Relaxed structures: CdGa2O4

In CdGa2O4, one O atom in 24 (site 1 of 3) was replaced by N, F or Cl. All runs used one cell of 42 atoms, in which the atoms and the lattice relaxed.

CdGa2O4 (Ama2), relaxed in r2SCAN:
{"group": "Ama2", "cell": {"a": 8.334, "b": 8.451, "c": 5.27}, "sites": [["Cd", "4b", 0.25, 0.0123, 0.9981], ["Ga", "8c", 0.0528, 0.1829, 0.4646], ["O", "4a", 0, 0, 0.2922], ["O", "4b", 0.25, 0.2539, 0.3463], ["O", "8c", 0.0693, 0.1648, 0.808]]}

CdGa2O4 (Ama2), relaxed in PBEsol:
{"group": "Ama2", "cell": {"a": 8.317, "b": 8.44, "c": 5.273}, "sites": [["Cd", "4b", 0.25, 0.0115, 0.9977], ["Ga", "8c", 0.0526, 0.183, 0.4653], ["O", "4a", 0, 0, 0.2894], ["O", "4b", 0.25, 0.256, 0.3457], ["O", "8c", 0.0699, 0.1636, 0.8091]]}

CdGa2O4 (Ama2), relaxed in r2SCAN+D3(BJ):
{"group": "Ama2", "cell": {"a": 8.293, "b": 8.429, "c": 5.25}, "sites": [["Cd", "4b", 0.25, 0.0114, 0.0006], ["Ga", "8c", 0.0525, 0.1829, 0.4647], ["O", "4a", 0, 0, 0.2908], ["O", "4b", 0.25, 0.2538, 0.3439], ["O", "8c", 0.07, 0.1644, 0.8085]]}

N substituting for O (site 1 of 3) in CdGa2O4 (Ama2), 1 in 24, spin-polarized, relaxed in r2SCAN:
42
Lattice="-8.3679 -0.0383 0 0.0381 8.4301 0 0.019 4.215 -7.9446" pbc="T T T"
N 0.019 4.215 -6.462
O -4.165 4.196 -6.395
O -3.521 7.01 -6.32
O -0.513 6.984 -6.307
O -7.779 9.837 -6.307
O -4.771 9.812 -6.32
O -6.191 6.399 -6.071
O -2.101 10.423 -6.071
Ga -7.797 5.698 -5.472
Ga -4.558 5.752 -5.476
Ga -3.734 11.07 -5.476
Ga -0.495 11.124 -5.472
Cd -2.024 8.271 -5.284
Cd -6.268 8.55 -5.284
O 0.038 8.43 -3.767
O -3.644 2.82 -3.664
O -0.633 2.816 -3.652
O -7.696 5.575 -3.652
O -4.686 5.572 -3.664
O -4.146 8.411 -3.739
O -6.285 2.104 -3.473
O -2.045 6.288 -3.473
Ga -7.938 1.517 -2.858
Ga -0.391 6.874 -2.858
Ga -4.638 1.518 -2.832
Ga -3.692 6.874 -2.832
Cd -2.126 4.097 -2.646
Cd -6.203 4.295 -2.646
O -7.764 1.367 -1.057
O -4.165 4.196 -1.093
O 0.019 4.215 -1.063
O -0.565 7.025 -1.057
O -4.749 1.376 -1.016
O -3.581 7.016 -1.016
O -2.071 2.065 -0.812
O -6.259 6.326 -0.812
Ga -3.717 2.651 -0.181
Ga -0.419 2.655 -0.185
Ga -7.911 5.736 -0.185
Ga -4.613 5.741 -0.181
Cd -6.275 0.089 -0.048
Cd -2.055 8.302 -0.048

N substituting for O (site 1 of 3) in CdGa2O4 (Ama2), 1 in 24, spin-polarized, relaxed in PBEsol:
42
Lattice="-8.3407 -0.0117 0 0.0112 8.4066 0 0.0056 4.2033 -7.9476" pbc="T T T"
N 0.006 4.203 -6.521
O -4.165 4.197 -6.392
O -3.523 7.011 -6.309
O -0.531 6.984 -6.315
O -7.787 9.818 -6.315
O -4.796 9.79 -6.309
O -6.188 6.417 -6.074
O -2.13 10.384 -6.074
Ga -7.798 5.692 -5.488
Ga -4.561 5.749 -5.46
Ga -3.758 11.052 -5.46
Ga -0.521 11.11 -5.488
Cd -2.044 8.264 -5.275
Cd -6.274 8.537 -5.275
O 0.011 8.407 -3.805
O -0.643 2.831 -3.665
O -7.687 5.564 -3.665
O -4.159 8.401 -3.743
O -3.634 2.83 -3.644
O -4.695 5.565 -3.644
O -6.269 2.133 -3.488
O -2.061 6.262 -3.488
Ga -7.927 1.546 -2.873
Ga -0.403 6.849 -2.873
Ga -4.634 1.523 -2.812
Ga -3.695 6.872 -2.812
Cd -2.134 4.101 -2.643
Cd -6.196 4.294 -2.643
O -7.769 1.378 -1.071
O -4.165 4.197 -1.097
O 0.006 4.203 -1.096
O -0.56 7.017 -1.071
O -4.787 1.374 -0.995
O -3.542 7.021 -0.995
O -2.093 2.045 -0.819
O -6.236 6.349 -0.819
Ga -3.735 2.645 -0.168
Ga -0.441 2.651 -0.197
Ga -7.888 5.744 -0.197
Ga -4.595 5.75 -0.168
Cd -6.318 0.104 -0.013
Cd -2.011 8.291 -0.013

N substituting for O (site 1 of 3) in CdGa2O4 (Ama2), 1 in 24, spin-polarized, relaxed in r2SCAN+D3(BJ):
42
Lattice="-8.326 -0.0413 0 0.041 8.408 0 0.0205 4.204 -7.9139" pbc="T T T"
O -4.143 4.183 -6.382
N 0.02 4.204 -6.438
O -3.493 6.992 -6.294
O -0.508 6.975 -6.278
O -7.737 9.8 -6.278
O -4.751 9.783 -6.294
O -6.157 6.376 -6.064
O -2.087 10.398 -6.064
Ga -4.53 5.735 -5.456
Ga -3.714 11.04 -5.456
Ga -7.758 5.68 -5.449
Ga -0.486 11.095 -5.449
Cd -2.011 8.26 -5.253
Cd -6.233 8.514 -5.253
O 0.041 8.408 -3.753
O -4.122 8.387 -3.736
O -3.616 2.815 -3.649
O -0.634 2.809 -3.634
O -7.651 5.558 -3.634
O -4.669 5.552 -3.649
O -6.251 2.097 -3.471
O -2.034 6.269 -3.471
Ga -7.897 1.51 -2.843
Ga -4.609 1.513 -2.824
Ga -3.676 6.854 -2.824
Ga -0.388 6.857 -2.843
Cd -2.11 4.094 -2.621
Cd -6.175 4.272 -2.621
O -4.143 4.183 -1.096
O 0.02 4.204 -1.068
O -7.708 1.36 -1.048
O -4.72 1.366 -1.013
O -3.565 7 -1.013
O -0.577 7.007 -1.048
O -2.053 2.058 -0.818
O -6.232 6.309 -0.818
Ga -3.695 2.643 -0.181
Ga -0.408 2.647 -0.181
Ga -7.877 5.719 -0.181
Ga -4.59 5.724 -0.181
Cd -6.231 0.078 -0.034
Cd -2.054 8.289 -0.034

F substituting for O (site 1 of 3) in CdGa2O4 (Ama2), 1 in 24, relaxed in r2SCAN:
42
Lattice="-8.4685 -0.1306 0 0.1334 8.4568 0 0.0667 4.2284 -7.9668" pbc="T T T"
O -4.168 4.163 -6.519
O -3.619 6.99 -6.392
O -4.583 9.793 -6.392
O -0.574 6.979 -6.3
O -7.628 9.804 -6.3
F 0.067 4.228 -6.088
O -6.299 6.314 -6.121
O -1.902 10.469 -6.121
Ga -4.636 5.69 -5.578
Ga -3.566 11.093 -5.578
Ga -7.884 5.828 -5.357
Ga -0.318 10.955 -5.357
Cd -2.13 8.249 -5.317
Cd -6.071 8.534 -5.317
O -3.583 2.787 -3.763
O -4.752 5.539 -3.763
O -4.101 8.391 -3.836
O 0.133 8.457 -3.669
O -0.506 2.808 -3.587
O -7.829 5.518 -3.587
O -6.307 2.035 -3.419
O -2.028 6.292 -3.419
Ga -4.6 1.514 -2.924
Ga -3.735 6.812 -2.924
Ga -7.931 1.384 -2.758
Ga -0.404 6.942 -2.758
Cd -2.064 4.069 -2.652
Cd -6.272 4.257 -2.652
O -4.168 4.163 -1.184
O -4.581 1.312 -1.107
O -3.754 7.014 -1.107
O 0.067 4.228 -1.008
O -7.756 1.239 -0.935
O -0.579 7.087 -0.935
O -2.001 2.106 -0.833
O -6.334 6.22 -0.833
Ga -3.673 2.665 -0.242
Ga -4.662 5.661 -0.242
Cd -5.949 8.421 -0.221
Cd -2.253 8.362 -0.221
Ga -0.358 2.659 -0.146
Ga -7.977 5.667 -0.146

F substituting for O (site 1 of 3) in CdGa2O4 (Ama2), 1 in 24, relaxed in PBEsol:
42
Lattice="-8.4528 -0.1397 0 0.1424 8.4464 0 0.0712 4.2232 -7.9828" pbc="T T T"
O -4.155 4.153 -6.56
O -3.609 6.988 -6.408
O -4.559 9.765 -6.408
O -0.581 6.977 -6.299
O -7.587 9.776 -6.299
F 0.071 4.223 -6.081
O -6.291 6.331 -6.131
O -1.877 10.422 -6.131
Ga -4.628 5.678 -5.599
Ga -3.54 11.075 -5.599
Ga -7.868 5.823 -5.346
Cd -2.129 8.243 -5.334
Cd -6.039 8.51 -5.334
Ga -0.3 10.93 -5.346
O -4.084 8.376 -3.867
O -3.562 2.794 -3.779
O -4.748 5.513 -3.779
O 0.142 8.446 -3.675
O -0.502 2.811 -3.574
O -7.808 5.496 -3.574
O -6.292 2.051 -3.419
O -2.018 6.256 -3.419
Ga -4.58 1.516 -2.94
Ga -3.731 6.79 -2.94
Ga -7.909 1.371 -2.747
Cd -2.052 4.065 -2.658
Cd -6.258 4.242 -2.658
Ga -0.401 6.936 -2.747
O -4.155 4.153 -1.21
O -4.546 1.292 -1.118
O -3.765 7.014 -1.118
O 0.071 4.223 -1.012
O -7.719 1.218 -0.92
O -0.592 7.089 -0.92
O -1.98 2.09 -0.838
O -6.331 6.216 -0.838
Cd -5.904 8.39 -0.254
Cd -2.264 8.363 -0.254
Ga -3.654 2.662 -0.245
Ga -4.656 5.645 -0.245
Ga -0.34 2.654 -0.13
Ga -7.971 5.653 -0.13

F substituting for O (site 1 of 3) in CdGa2O4 (Ama2), 1 in 24, relaxed in r2SCAN+D3(BJ):
42
Lattice="-8.4304 -0.1186 0 0.1212 8.4279 0 0.0606 4.214 -7.9332" pbc="T T T"
O -4.155 4.155 -6.488
O -3.602 6.976 -6.355
O -4.586 9.761 -6.355
O -0.583 6.961 -6.276
O -7.605 9.776 -6.276
F 0.061 4.214 -6.092
O -6.278 6.289 -6.119
O -1.911 10.449 -6.119
Ga -4.62 5.678 -5.547
Ga -3.568 11.059 -5.547
Ga -7.856 5.815 -5.342
Cd -2.121 8.233 -5.279
Cd -6.067 8.504 -5.279
Ga -0.332 10.922 -5.342
O -4.094 8.369 -3.817
O -3.558 2.783 -3.738
O -4.752 5.527 -3.738
O 0.121 8.428 -3.676
O -0.507 2.805 -3.576
O -7.802 5.504 -3.576
O -6.279 2.036 -3.42
O -2.03 6.273 -3.42
Ga -4.58 1.515 -2.904
Ga -3.729 6.794 -2.904
Ga -7.899 1.39 -2.753
Ga -0.411 6.919 -2.753
Cd -2.052 4.067 -2.628
Cd -6.257 4.242 -2.628
O -4.155 4.155 -1.18
O -4.584 1.314 -1.092
O -3.726 6.995 -1.092
O 0.061 4.214 -1.022
O -7.728 1.24 -0.934
O -0.581 7.069 -0.934
O -2 2.097 -0.84
O -6.309 6.212 -0.84
Ga -3.665 2.659 -0.235
Ga -0.362 2.65 -0.15
Ga -4.645 5.65 -0.235
Ga -7.947 5.659 -0.15
Cd -2.238 8.336 -0.19
Cd -5.95 8.401 -0.19

Cl substituting for O (site 1 of 3) in CdGa2O4 (Ama2), 1 in 24, relaxed in r2SCAN:
42
Lattice="-8.4862 -0.2486 0 0.2526 8.5883 0 0.1263 4.2941 -7.9987" pbc="T T T"
O -4.117 4.17 -6.537
Cl 0.126 4.294 -6.386
O -3.511 6.999 -6.437
O -4.47 9.929 -6.437
O -0.435 7.246 -6.334
O -7.546 9.682 -6.334
O -6.162 6.489 -6.072
O -1.819 10.439 -6.072
Ga -4.542 5.72 -5.604
Ga -3.439 11.208 -5.604
Ga -7.754 6.064 -5.315
Cd -2.11 8.29 -5.329
Cd -5.871 8.639 -5.329
Ga -0.227 10.864 -5.315
O -3.6 2.782 -3.78
O -4.634 5.558 -3.78
O -3.991 8.464 -3.833
O -0.5 2.777 -3.589
O -7.733 5.563 -3.589
O 0.253 8.588 -3.599
O -6.294 1.959 -3.425
O -1.939 6.38 -3.425
Ga -4.575 1.479 -2.932
Ga -3.658 6.86 -2.932
Ga -7.904 1.285 -2.731
Cd -2.033 4.102 -2.702
Cd -6.201 4.238 -2.702
Ga -0.329 7.055 -2.731
O -4.117 4.17 -1.187
O -4.487 1.265 -1.11
O 0.126 4.294 -1.051
O -3.746 7.075 -1.11
O -7.673 1.212 -0.92
O -0.56 7.128 -0.92
O -1.928 2.126 -0.82
O -6.305 6.214 -0.82
Ga -3.612 2.665 -0.259
Ga -4.622 5.674 -0.259
Cd -5.781 8.444 -0.275
Cd -2.2 8.484 -0.275
Ga -0.3 2.741 -0.15
Ga -7.934 5.598 -0.15

Cl substituting for O (site 1 of 3) in CdGa2O4 (Ama2), 1 in 24, relaxed in PBEsol:
42
Lattice="-8.4715 -0.2413 0 0.2455 8.5637 0 0.1228 4.2818 -8.008" pbc="T T T"
O -4.113 4.161 -6.565
Cl 0.123 4.282 -6.406
O -3.517 6.997 -6.444
O -4.463 9.889 -6.444
O -0.456 7.23 -6.328
O -7.524 9.657 -6.328
O -6.167 6.485 -6.092
O -1.813 10.401 -6.092
Ga -4.546 5.707 -5.614
Ga -3.434 11.179 -5.614
Ga -7.753 6.051 -5.308
Cd -2.121 8.278 -5.342
Cd -5.859 8.608 -5.342
Ga -0.227 10.835 -5.308
O -3.99 8.443 -3.857
O -3.577 2.788 -3.787
O -4.649 5.534 -3.787
O -0.497 2.785 -3.58
O -7.729 5.538 -3.58
O 0.246 8.564 -3.614
O -6.282 1.989 -3.425
O -1.944 6.333 -3.425
Ga -4.562 1.486 -2.938
Ga -3.664 6.837 -2.938
Ga -7.887 1.288 -2.725
Cd -2.026 4.098 -2.706
Cd -6.2 4.225 -2.706
Ga -0.339 7.035 -2.725
O -4.113 4.161 -1.211
O -4.479 1.252 -1.113
O 0.123 4.282 -1.055
O -3.747 7.07 -1.113
O -7.651 1.203 -0.909
O -0.575 7.119 -0.909
O -1.922 2.101 -0.822
O -6.304 6.221 -0.822
Ga -3.607 2.661 -0.26
Ga -4.619 5.661 -0.26
Cd -5.774 8.419 -0.277
Cd -2.207 8.467 -0.277
Ga -0.296 2.729 -0.136
Ga -7.93 5.594 -0.136

Cl substituting for O (site 1 of 3) in CdGa2O4 (Ama2), 1 in 24, relaxed in r2SCAN+D3(BJ):
42
Lattice="-8.447 -0.2391 0 0.2426 8.5617 0 0.1213 4.2808 -7.9656" pbc="T T T"
O -4.102 4.161 -6.51
Cl 0.121 4.281 -6.371
O -3.49 6.984 -6.4
O -4.471 9.9 -6.4
O -0.443 7.228 -6.31
O -7.519 9.657 -6.31
O -6.14 6.471 -6.068
O -1.822 10.413 -6.068
Ga -4.526 5.707 -5.576
Ga -3.436 11.177 -5.576
Ga -7.724 6.051 -5.297
Cd -2.099 8.275 -5.29
Cd -5.863 8.609 -5.29
Ga -0.237 10.833 -5.297
O -3.569 2.779 -3.758
O -4.635 5.544 -3.758
O -3.981 8.442 -3.813
O -0.498 2.775 -3.575
O -7.706 5.548 -3.575
O 0.243 8.562 -3.604
O -6.263 1.961 -3.423
O -1.941 6.362 -3.423
Ga -4.55 1.482 -2.913
Ga -3.654 6.84 -2.913
Ga -7.868 1.289 -2.725
Cd -2.017 4.101 -2.68
Cd -6.188 4.222 -2.68
Ga -0.336 7.034 -2.725
O -4.102 4.161 -1.185
O -4.478 1.266 -1.095
O 0.121 4.281 -1.064
O -3.726 7.057 -1.095
O -7.636 1.212 -0.918
O -0.568 7.11 -0.918
O -1.922 2.119 -0.828
O -6.282 6.203 -0.828
Ga -3.598 2.663 -0.251
Ga -4.606 5.659 -0.251
Cd -5.767 8.418 -0.26
Cd -2.195 8.466 -0.26
Ga -0.299 2.733 -0.153
Ga -7.906 5.59 -0.153
